Relaxed structures: In4Ga3BN8

In In4Ga3BN8, every In atom was replaced by Al, Sc or Sb. Each began in the structure of In4Ga3BN8, and the atoms and the lattice relaxed within its symmetry.

In4Ga3BN8 (Pm), unstable to distortion according to a learned potential, relaxed in PBE (VASP):
{"group": "Pm", "cell": {"a": 5.82, "b": 3.338, "c": 10.727, "beta": 91.36}, "sites": [["B", "1a", 0.3759, 0, 0.4883], ["Ga", "1a", 0.6467, 0, 0.7504], ["Ga", "1a", 0.674, 0, 0.2506], ["Ga", "1b", 0.8283, 0.5, 0.0031], ["In", "1a", 0.3264, 0, 0.0032], ["In", "1b", 0.1628, 0.5, 0.731], ["In", "1b", 0.1788, 0.5, 0.2747], ["In", "1b", 0.8217, 0.5, 0.5027], ["N", "1a", 0.3389, 0, 0.8075], ["N", "1a", 0.3785, 0, 0.3448], ["N", "1a", 0.6046, 0, 0.5626], ["N", "1a", 0.6808, 0, 0.0661], ["N", "1b", 0.1426, 0.5, 0.0712], ["N", "1b", 0.2128, 0.5, 0.5297], ["N", "1b", 0.8097, 0.5, 0.8097], ["N", "1b", 0.8175, 0.5, 0.3044]]}

Sc4Ga3BN8 (Pm), unstable to distortion according to a learned potential, relaxed in PBE (VASP):
{"group": "Pm", "cell": {"a": 5.903, "b": 3.375, "c": 9.965, "beta": 90.25}, "sites": [["B", "1a", 0.3764, 0, 0.4782], ["Ga", "1a", 0.644, 0, 0.7535], ["Ga", "1a", 0.682, 0, 0.252], ["Ga", "1b", 0.847, 0.5, 0.0016], ["N", "1a", 0.3342, 0, 0.8113], ["N", "1a", 0.3725, 0, 0.3301], ["N", "1a", 0.5943, 0, 0.5532], ["N", "1a", 0.6884, 0, 0.0546], ["N", "1b", 0.1556, 0.5, 0.0739], ["N", "1b", 0.1789, 0.5, 0.5237], ["N", "1b", 0.8163, 0.5, 0.3132], ["N", "1b", 0.8232, 0.5, 0.7883], ["Sc", "1a", 0.3325, 0, 0.0176], ["Sc", "1b", 0.1715, 0.5, 0.2971], ["Sc", "1b", 0.1804, 0.5, 0.7346], ["Sc", "1b", 0.8028, 0.5, 0.5172]]}

Sb4Ga3BN8 (Pm), unstable to distortion according to a learned potential, relaxed in PBE (VASP):
{"group": "Pm", "cell": {"a": 8.523, "b": 3.233, "c": 9.616, "beta": 95.91}, "sites": [["B", "1a", 0.49, 0, 0.5089], ["Ga", "1a", 0.5099, 0, 0.1926], ["Ga", "1a", 0.7719, 0, 0.7252], ["Ga", "1b", 0.7678, 0.5, 0.0273], ["N", "1a", 0.2824, 0, 0.2143], ["N", "1a", 0.5255, 0, 0.6743], ["N", "1a", 0.6102, 0, 0.4077], ["N", "1a", 0.8168, 0, 0.9245], ["N", "1b", 0.0023, 0.5, 0.1175], ["N", "1b", 0.3948, 0.5, 0.4925], ["N", "1b", 0.5875, 0.5, 0.1237], ["N", "1b", 0.8246, 0.5, 0.6368], ["Sb", "1a", 0.0755, 0, 0.0004], ["Sb", "1b", 0.1852, 0.5, 0.3198], ["Sb", "1b", 0.3782, 0.5, 0.7104], ["Sb", "1b", 0.7774, 0.5, 0.4243]]}

Sc4Ga3BN8 (Pm), held on the lattice of In4Ga3BN8, relaxed in PBE (VASP):
{"group": "Pm", "cell": {"a": 5.82, "b": 3.338, "c": 10.727, "beta": 91.36}, "sites": [["B", "1a", 0.3737, 0, 0.4842], ["Ga", "1a", 0.6518, 0, 0.7493], ["Ga", "1a", 0.6739, 0, 0.2502], ["Ga", "1b", 0.8411, 0.5, 0.0057], ["N", "1a", 0.3359, 0, 0.808], ["N", "1a", 0.3715, 0, 0.3436], ["N", "1a", 0.601, 0, 0.5563], ["N", "1a", 0.6782, 0, 0.0629], ["N", "1b", 0.1601, 0.5, 0.0773], ["N", "1b", 0.1791, 0.5, 0.5258], ["N", "1b", 0.8186, 0.5, 0.3101], ["N", "1b", 0.8277, 0.5, 0.8009], ["Sc", "1a", 0.3266, 0, 0.005], ["Sc", "1b", 0.1769, 0.5, 0.2897], ["Sc", "1b", 0.1779, 0.5, 0.7287], ["Sc", "1b", 0.8059, 0.5, 0.5023]]}
